Mn3ZnC2 (P63/mmc)

The starting structure is a calculated one from the Open Quantum Materials Database.

Structure relaxed by PBEsol in our DFT code. Also run on that structure: rMS-RPBEl (VASP). Relaxed separately: the hybrid HSE06 (our DFT code) and r2SCAN (our DFT code).

Computing times, on virtual CPUs of a shared AMD EPYC server
Method | k-points | One run
PBEsol (our DFT code) | 12×12×2 | 57 s on 1 CPU
rMS-RPBEl (VASP) | 12×12×2 | not given
r2SCAN (our DFT code) | 12×12×2 | 46 s on 1 CPU
HSE06 (our DFT code) | 11×11×2 | 28 s on 12 CPUs
One run is the wall time to compute the 12-atom cell from scratch, at fixed geometry with those k-points, plus any analysis of its bands, orbitals and charges, which differs between methods.

The formation energy's elemental references include diamond-cubic C and antiferromagnetic fcc Mn. HSE06 tends to make a metal's bands too wide and its moments too large, so a GGA is often nearer to measurement. rMS-RPBEl is a regularised meta-GGA “made simple”, meant for molecules on metals. The density of states is a broadened average over interpolated bands, and can be 20% or more from the value at the Fermi level itself. The spins were started parallel.

The crystal is hexagonal (P63/mmc). Its primitive cell in extended XYZ format, in Å:
12
Lattice="2.8512 0 0 -1.4256 2.4692 0 0 0 16.8648" pbc="T T T"
C 0 1.646 9.645
C 1.426 0.823 7.219
C 1.426 0.823 1.213
C 0 1.646 15.652
Mn 0 0 0
Mn 0 0 8.432
Mn 0 1.646 2.14
Mn 1.426 0.823 14.724
Mn 1.426 0.823 10.573
Mn 0 1.646 6.292
Zn 0 0 4.216
Zn 0 0 12.649

At 0 K, PBEsol finds no imaginary vibration at the zone centre.

Property | Method and value
Formation energy (eV/atom) | PBEsol gives −0.056
Spin moment per atom (μB) | PBEsol gives 0.88, HSE06 gives 1.45, rMS-RPBEl gives 1.03, r2SCAN gives 1.20
Volume per atom (Å³) | PBEsol gives 9.89
Bulk modulus (GPa) | PBEsol gives 190
Density of states within 0.4 eV of E_F (states/eV per atom) | PBEsol gives 0.58, HSE06 gives 0.28, rMS-RPBEl gives 0.47, r2SCAN gives 0.42
Shear modulus (GPa) | PBEsol gives 102
Debye temperature from elasticity (K) | PBEsol gives 583

It has no band gap in PBEsol, and the states at the Fermi level are mainly Mn d. It has none in HSE06 either.